Relaxed structures: Cs2BaZn2Se4

In Cs2BaZn2Se4, a fraction x of the Zn atoms was replaced by Ca. Every composition used one cell of 9 atoms with 2 of these sites, and the atoms and the lattice relaxed.

Cs2BaZn2Se4 (C2/m), relaxed in mBEEF (VASP):
{"group": "C2/m", "cell": {"a": 17.194, "b": 4.391, "c": 8.881, "beta": 111.98}, "sites": [["Ba", "2a", 0, 0, 0], ["Cs", "4i", 0.1287, 0, 0.552], ["Se", "4i", 0.0319, 0.5, 0.7636], ["Se", "4i", 0.2093, 0, 0.1408], ["Zn", "4i", 0.1723, 0.5, 0.9638]]}

Cs2BaCaZnSe4 (Cm), relaxed in PBEsol (our DFT code):
{"group": "Cm", "cell": {"a": 17.596, "b": 4.469, "c": 8.477, "beta": 109.18}, "sites": [["Ba", "2a", 0.485, 0.5, 0.977], ["Ca", "2a", 0.1767, 0.5, 0.9876], ["Cs", "2a", 0.1201, 0, 0.5261], ["Cs", "2a", 0.3789, 0.5, 0.4575], ["Se", "2a", 0.0275, 0.5, 0.7484], ["Se", "2a", 0.2235, 0, 0.1894], ["Se", "2a", 0.2975, 0.5, 0.8499], ["Se", "2a", 0.4641, 0, 0.2255], ["Zn", "2a", 0.3266, 0, 0.0387]]}

Cs2BaCaZnSe4 (Cm), relaxed in mBEEF (VASP):
{"group": "Cm", "cell": {"a": 18.055, "b": 4.595, "c": 8.716, "beta": 109.06}, "sites": [["Ba", "2a", 0.4823, 0.5, 0.974], ["Ca", "2a", 0.1773, 0.5, 0.9903], ["Cs", "2a", 0.1246, 0, 0.5318], ["Cs", "2a", 0.3809, 0.5, 0.4583], ["Se", "2a", 0.0295, 0.5, 0.7575], ["Se", "2a", 0.2241, 0, 0.186], ["Se", "2a", 0.2961, 0.5, 0.8503], ["Se", "2a", 0.4605, 0, 0.2143], ["Zn", "2a", 0.3246, 0, 0.0374]]}

Cs2BaCa2Se4 (C2/m), relaxed in PBEsol (our DFT code):
{"group": "C2/m", "cell": {"a": 17.654, "b": 4.813, "c": 8.4, "beta": 108.25}, "sites": [["Ba", "2a", 0, 0, 0], ["Ca", "4i", 0.1705, 0.5, 0.9854], ["Cs", "4i", 0.119, 0, 0.5312], ["Se", "4i", 0.0196, 0.5, 0.7587], ["Se", "4i", 0.2055, 0, 0.1684]]}
